Crystal record: Zn4GaSn (Pmmm)

Zn4GaSn was built from Zn4GaAl (Pmmm) by replacing Al by Sn.

r2SCAN: meta-GGA DFT, gave the structure
PBEsol: plane-wave DFT, relaxed for itself

Computing times, on virtual CPUs of a shared AMD EPYC server
Method | k-points | One run
r2SCAN | 14×10×5 | 46 s on 1 CPU
PBEsol | 14×10×5 | 34 s on 1 CPU
r2SCAN+SOC | 14×10×5 | 60 s on 2 CPUs
HSE06 | 11×8×4 | 52 s on 4 CPUs
One run is the wall time to compute the 6-atom cell from scratch, at fixed geometry with those k-points, plus any analysis of its bands, orbitals and charges, which differs between methods.

The plasma energy is the unscreened one, from the bands' slopes on the Fermi surface, which was sampled on a fine grid of its own, and not on the k-mesh. It is not the plasmon's energy, which is shifted by transitions between bands. Among metals that have been measured, Drude fits to optical data mostly come within 10% of such values for simple and noble metals. They are up to about 40% lower for transition metals and their compounds, and lower still for strongly correlated ones. The mean over directions is a root mean square. The product ρλ of resistivity and mean free path follows from the Fermi surface alone, which was sampled on a fine grid of its own, and not on the k-mesh. It assumes one mean free path λ for all electrons, and gives neither ρ nor λ by itself. The smaller it is, the less resistivity a thin film's or wire's surfaces add. As a guide to real films it is rough: among metals that have been measured, fits to resistivity against thickness match it for some, and are larger for most, at times tenfold. The mean over directions is a harmonic one.

Orthorhombic, Pmmm (No. 47), with a = 2.921 Å, b = 3.940 Å, c = 8.965 Å
Sn 1h (1/2, 1/2, 1/2)
Zn 2q (0, 0, 0.296), 2t (1/2, 1/2, 0.154)
Ga 1a (0, 0, 0)

At 0 K, PBEsol finds an imaginary vibration in a supercell of 144 atoms, which may only come from too few k-points. In r2SCAN it is unstable against its elements.

Property | r2SCAN | PBEsol
Formation energy (eV/atom) | 0.160 | 0.095
Volume per atom (Å³) | 17.20 | 16.97
Drude plasma energy (mean over directions), in eV | 10.47 | 10.35
Resistivity times mean free path, ρλ (mean over directions), in 10⁻¹⁶ Ω m² | 6.84 | 6.76

It has no band gap in r2SCAN. It has none in HSE06 either.